Relaxed structures: Ga4TeSe2S

In Ga4TeSe2S, one Ga atom in 16 (site 3 of 4) was replaced by Si, Zn or Ge. All runs used one cell of 32 atoms, in which the atoms and the lattice relaxed.

Si substituting for Ga (site 3 of 4) in Ga4TeSe2S (P3m1), 1 in 16, relaxed in PBE+D3(BJ) (GPAW):
{"group": "P3m1", "cell": {"a": 7.646, "c": 15.939}, "sites": [["Ga", "1a", 0, 0, 0.6818], ["Ga", "1b", "1/3", "2/3", 0.1733], ["Ga", "1b", "1/3", "2/3", 0.328], ["Ga", "3d", 0.0081, 0.504, 0.6774], ["Ga", "3d", 0.0131, 0.5066, 0.8307], ["Ga", "3d", 0.3329, 0.1664, 0.3285], ["Ga", "3d", 0.3331, 0.1665, 0.1741], ["S", "1a", 0, 0, 0.3909], ["S", "3d", 0.0001, 0.5001, 0.3907], ["Se", "1a", 0, 0, 0.1009], ["Se", "1b", "1/3", "2/3", 0.9121], ["Se", "3d", 0.3226, 0.1613, 0.902], ["Se", "3d", 0.5004, 0.0008, 0.1006], ["Si", "1a", 0, 0, 0.8361], ["Te", "1b", "1/3", "2/3", 0.5844], ["Te", "3d", 0.3318, 0.1659, 0.5934]]}

Zn substituting for Ga (site 3 of 4) in Ga4TeSe2S (P3m1), 1 in 16, spin-polarized, relaxed in PBE+D3(BJ) (GPAW):
{"group": "P3m1", "cell": {"a": 7.615, "c": 15.951}, "sites": [["Ga", "1a", 0, 0, 0.6868], ["Ga", "1b", "1/3", "2/3", 0.1724], ["Ga", "1b", "1/3", "2/3", 0.3265], ["Ga", "3d", 0.3337, 0.1668, 0.1722], ["Ga", "3d", 0.3338, 0.1669, 0.3263], ["Ga", "3d", 0.503, 0.006, 0.6806], ["Ga", "3d", 0.5038, 0.0076, 0.8344], ["S", "1a", 0, 0, 0.3888], ["S", "3d", 0, 0.5, 0.3894], ["Se", "1a", 0, 0, 0.0998], ["Se", "1b", "1/3", "2/3", 0.9013], ["Se", "3d", 0.0003, 0.5002, 0.0995], ["Se", "3d", 0.3344, 0.1672, 0.9059], ["Te", "1b", "1/3", "2/3", 0.5938], ["Te", "3d", 0.33, 0.165, 0.5893], ["Zn", "1a", 0, 0, 0.8378]]}

Ge substituting for Ga (site 3 of 4) in Ga4TeSe2S (P3m1), 1 in 16, spin-polarized, relaxed in PBE+D3(BJ) (GPAW):
{"group": "P3m1", "cell": {"a": 7.661, "c": 15.956}, "sites": [["Ga", "1a", 0, 0, 0.6734], ["Ga", "1b", "1/3", "2/3", 0.1737], ["Ga", "1b", "1/3", "2/3", 0.3281], ["Ga", "3d", 0.0067, 0.5034, 0.6785], ["Ga", "3d", 0.0081, 0.504, 0.8319], ["Ga", "3d", 0.3324, 0.1662, 0.3287], ["Ga", "3d", 0.3326, 0.1663, 0.1742], ["Ge", "1a", 0, 0, 0.8322], ["S", "1a", 0, 0, 0.3911], ["S", "3d", 0.0008, 0.5004, 0.3904], ["Se", "1a", 0, 0, 0.1009], ["Se", "1b", "1/3", "2/3", 0.9099], ["Se", "3d", 0.3317, 0.1659, 0.9049], ["Se", "3d", 0.5001, 0.0003, 0.1013], ["Te", "1b", "1/3", "2/3", 0.5866], ["Te", "3d", 0.3374, 0.1687, 0.5914]]}
